Relaxed structures: Ta2WVS8

In Ta2WVS8, one Ta atom in 6 was replaced by Nb or Bi. All runs used one cell of 36 atoms, in which the atoms and the lattice relaxed.

Nb substituting for Ta in Ta2WVS8 (P-6m2), 1 in 6, spin-polarized, relaxed in r2SCAN+D3(BJ):
{"group": "P31m", "cell": {"a": 5.631, "c": 24.454}, "sites": [["Nb", "1a", 0, 0, 0.752], ["S", "1a", 0, 0, 0.0596], ["S", "1a", 0, 0, 0.4374], ["S", "1a", 0, 0, 0.5627], ["S", "1a", 0, 0, 0.9403], ["S", "2b", "1/3", "2/3", 0.0596], ["S", "2b", "1/3", "2/3", 0.4374], ["S", "2b", "1/3", "2/3", 0.5627], ["S", "2b", "1/3", "2/3", 0.9403], ["S", "3c", 0, 0.6648, 0.8165], ["S", "3c", 0, 0.6649, 0.6873], ["S", "3c", 0, "2/3", 0.1838], ["S", "3c", 0, 0.6667, 0.3125], ["Ta", "1a", 0, 0, 0.248], ["Ta", "2b", "1/3", "2/3", 0.248], ["Ta", "2b", "1/3", "2/3", 0.752], ["V", "3c", 0, 0.6667, 0], ["W", "3c", 0, 0.6667, 0.5]]}

Nb substituting for Ta in Ta2WVS8 (P-6m2), 1 in 6, spin-polarized, relaxed in rVV10:
{"group": "P31m", "cell": {"a": 5.703, "c": 24.582}, "sites": [["Nb", "1a", 0, 0, 0.752], ["S", "1a", 0, 0, 0.0599], ["S", "1a", 0, 0, 0.4368], ["S", "1a", 0, 0, 0.5635], ["S", "1a", 0, 0, 0.9397], ["S", "2b", "1/3", "2/3", 0.0599], ["S", "2b", "1/3", "2/3", 0.4368], ["S", "2b", "1/3", "2/3", 0.5635], ["S", "2b", "1/3", "2/3", 0.9398], ["S", "3c", 0, 0.6653, 0.8169], ["S", "3c", 0, 0.6654, 0.6868], ["S", "3c", 0, 0.6667, 0.1831], ["S", "3c", 0, 0.6667, 0.3132], ["Ta", "1a", 0, 0, 0.2481], ["Ta", "2b", "1/3", "2/3", 0.2481], ["Ta", "2b", "1/3", "2/3", 0.752], ["V", "3c", 0, 0.6667, 0.9998], ["W", "3c", 0, "2/3", 0.5002]]}

Bi substituting for Ta in Ta2WVS8 (P-6m2), 1 in 6, spin-polarized, relaxed in r2SCAN+D3(BJ):
{"group": "P31m", "cell": {"a": 5.713, "c": 24.458}, "sites": [["Bi", "1a", 0, 0, 0.7519], ["S", "1a", 0, 0, 0.0601], ["S", "1a", 0, 0, 0.437], ["S", "1a", 0, 0, 0.5612], ["S", "1a", 0, 0, 0.9414], ["S", "2b", "1/3", "2/3", 0.0601], ["S", "2b", "1/3", "2/3", 0.4369], ["S", "2b", "1/3", "2/3", 0.5609], ["S", "2b", "1/3", "2/3", 0.9419], ["S", "3c", 0, 0.6211, 0.8192], ["S", "3c", 0, 0.6211, 0.6848], ["S", "3c", 0, 0.6667, 0.1843], ["S", "3c", 0, 0.6667, 0.3119], ["Ta", "1a", 0, 0, 0.248], ["Ta", "2b", "1/3", "2/3", 0.248], ["Ta", "2b", "1/3", "2/3", 0.7521], ["V", "3c", 0, 0.6669, 0.001], ["W", "3c", 0, 0.6667, 0.499]]}

Bi substituting for Ta in Ta2WVS8 (P-6m2), 1 in 6, spin-polarized, relaxed in rVV10:
{"group": "P31m", "cell": {"a": 5.791, "c": 24.561}, "sites": [["Bi", "1a", 0, 0, 0.7512], ["S", "1a", 0, 0, 0.0606], ["S", "1a", 0, 0, 0.436], ["S", "1a", 0, 0, 0.5618], ["S", "1a", 0, 0, 0.9411], ["S", "2b", "1/3", "2/3", 0.0607], ["S", "2b", "1/3", "2/3", 0.436], ["S", "2b", "1/3", "2/3", 0.5613], ["S", "2b", "1/3", "2/3", 0.9417], ["S", "3c", 0, 0.6184, 0.6841], ["S", "3c", 0, 0.621, 0.8202], ["S", "3c", 0, 0.6667, 0.1836], ["S", "3c", 0, 0.6667, 0.3124], ["Ta", "1a", 0, 0, 0.2478], ["Ta", "2b", "1/3", "2/3", 0.2478], ["Ta", "2b", "1/3", "2/3", 0.7526], ["V", "3c", 0, 0.6669, 0.0013], ["W", "3c", 0, 0.6667, 0.4988]]}
